Relaxed structures: Ir2PtNiSi4

In Ir2PtNiSi4, one Si atom in 16 (site 2 of 4) was replaced by Al or Sb. All runs used one cell of 32 atoms, in which the atoms and the lattice relaxed.

Ir2PtNiSi4 (Pm), relaxed in PBE:
{"group": "Pm", "cell": {"a": 5.413, "b": 3.5, "c": 6.009, "beta": 90.18}, "sites": [["Ir", "1b", 0.4985, 0.5, 0.3026], ["Ir", "1b", 0.996, 0.5, 0.192], ["Ni", "1a", 0.9987, 0, 0.7995], ["Pt", "1a", 0.4991, 0, 0.7015], ["Si", "1a", 0.1758, 0, 0.4194], ["Si", "1a", 0.6856, 0, 0.0808], ["Si", "1b", 0.3157, 0.5, 0.925], ["Si", "1b", 0.8305, 0.5, 0.5793]]}

Al substituting for Si (site 2 of 4) in Ir2PtNiSi4 (Pm), 1 in 16, relaxed in PBE:
32
Lattice="-5.4353 0 -6.0383 5.4457 0 -6.0485 -5.4405 -6.9497 0.0051" pbc="T T T"
Ir -2.711 -5.161 -10.264
Ir -2.724 -1.738 -10.259
Al 0.956 0 -9.594
Si -4.468 -3.479 -9.487
Si -6.357 -5.224 -8.6
Si -0.916 -1.726 -8.605
Pt -2.707 -3.48 -7.844
Pt -2.741 0 -7.828
Pt 2.743 0 -7.823
Ni -5.437 -3.48 -7.263
Ni 0.003 -3.469 -7.268
Ni -0.032 0 -7.211
Si -3.725 -5.233 -6.488
Si -3.714 -1.74 -6.472
Si 1.716 -1.717 -6.493
Si -7.179 -3.472 -5.592
Si -1.738 -3.478 -5.597
Si -1.702 0 -5.51
Si 3.818 0 -5.524
Ir -5.455 -5.149 -4.874
Ir -0.037 -5.09 -4.913
Ir -5.477 -1.859 -4.908
Ir -0.014 -1.801 -4.879
Ir -2.729 -5.212 -4.216
Ir -2.716 -1.788 -4.221
Si 0.965 0 -3.547
Si -4.474 -3.471 -3.444
Si -0.923 -1.729 -2.555
Si -6.363 -5.221 -2.55
Pt -2.712 -3.47 -1.8
Ni 0.002 0 -1.223
Si -3.719 -5.21 -0.429

Al substituting for Si (site 2 of 4) in Ir2PtNiSi4 (Pm), 1 in 16, relaxed in r2SCAN:
32
Lattice="-5.4044 0 -6.0052 5.4091 0 -6.0102 -5.4068 -6.8978 0.0025" pbc="T T T"
Ir -2.695 -5.132 -10.204
Ir -2.708 -1.712 -10.199
Al 0.939 0 -9.545
Si -4.441 -3.453 -9.424
Si -6.319 -5.184 -8.557
Si -0.912 -1.714 -8.56
Pt -2.697 -3.454 -7.794
Pt -2.736 0 -7.777
Pt 2.713 0 -7.773
Ni -5.414 -3.452 -7.228
Ni -0.008 -3.445 -7.231
Ni -0.043 0 -7.179
Si -3.698 -5.196 -6.443
Si -3.688 -1.727 -6.428
Si 1.709 -1.702 -6.446
Si -1.741 -3.453 -5.56
Si -7.148 -3.445 -5.558
Si -1.686 0 -5.484
Si 3.806 0 -5.494
Ir -0.036 -5.037 -4.884
Ir -5.442 -1.861 -4.882
Ir -0.013 -1.802 -4.851
Ir -5.42 -5.096 -4.849
Ir -2.71 -5.186 -4.192
Ir -2.697 -1.765 -4.197
Si 0.946 0 -3.528
Si -4.444 -3.444 -3.417
Si -6.322 -5.182 -2.544
Si -0.915 -1.716 -2.546
Pt -2.7 -3.443 -1.786
Ni -0.006 0 -1.226
Si -3.69 -5.171 -0.42

Sb substituting for Si (site 2 of 4) in Ir2PtNiSi4 (Pm), 1 in 16, relaxed in PBE:
32
Lattice="-5.4595 0 -6.038 5.4619 0 -6.0408 -5.4607 -7.0579 0.0014" pbc="T T T"
Ir -2.7 -5.219 -10.281
Ir -2.73 -1.76 -10.237
Si -4.5 -3.507 -9.509
Sb 0.938 0 -9.541
Si -6.463 -5.239 -8.536
Si -1.003 -1.819 -8.537
Pt -2.738 -3.563 -7.85
Pt -2.767 0 -7.825
Pt 2.832 0 -7.741
Ni -5.462 -3.542 -7.266
Ni -0.002 -3.515 -7.267
Ni -0.065 0 -7.18
Si -3.717 -5.309 -6.463
Si -3.741 -1.784 -6.52
Si 1.744 -1.749 -6.465
Si -7.209 -3.517 -5.594
Si -1.748 -3.541 -5.596
Si -1.721 0 -5.509
Si 3.824 0 -5.503
Ir -0.037 -5.13 -4.954
Ir -5.498 -1.928 -4.953
Ir -5.469 -5.253 -4.887
Ir -0.008 -1.805 -4.889
Ir -2.732 -5.298 -4.198
Ir -2.701 -1.839 -4.242
Si 0.968 0 -3.557
Si -4.501 -3.551 -3.47
Si -6.366 -5.291 -2.553
Si -0.905 -1.767 -2.554
Pt -2.739 -3.494 -1.811
Ni 0.006 0 -1.235
Si -3.742 -5.273 -0.481

Sb substituting for Si (site 2 of 4) in Ir2PtNiSi4 (Pm), 1 in 16, relaxed in r2SCAN:
32
Lattice="-5.4248 0 -6.0003 5.4214 0 -5.9979 -5.4231 -7.0146 -0.0012" pbc="T T T"
Ir -2.685 -5.19 -10.214
Ir -2.714 -1.751 -10.171
Sb 0.929 0 -9.475
Si -4.477 -3.485 -9.445
Si -6.418 -5.205 -8.489
Si -0.995 -1.81 -8.488
Pt -2.727 -3.539 -7.796
Pt -2.756 0 -7.771
Pt 2.801 0 -7.685
Ni -5.435 -3.517 -7.224
Ni -0.012 -3.498 -7.223
Ni -0.077 0 -7.144
Si -3.711 -1.773 -6.472
Si -3.686 -5.274 -6.416
Si 1.737 -1.74 -6.415
Si -7.161 -3.495 -5.559
Si -1.738 -3.52 -5.558
Si -1.711 0 -5.478
Si 3.789 0 -5.467
Ir -5.43 -5.221 -4.857
Ir -0.036 -5.104 -4.917
Ir -5.459 -1.911 -4.918
Ir -0.007 -1.793 -4.856
Ir -2.712 -5.263 -4.172
Ir -2.684 -1.825 -4.215
Si 0.955 0 -3.528
Si -4.475 -3.53 -3.446
Si -6.322 -5.259 -2.544
Si -0.899 -1.756 -2.543
Pt -2.725 -3.476 -1.797
Ni -0.003 0 -1.236
Si -3.71 -5.242 -0.473
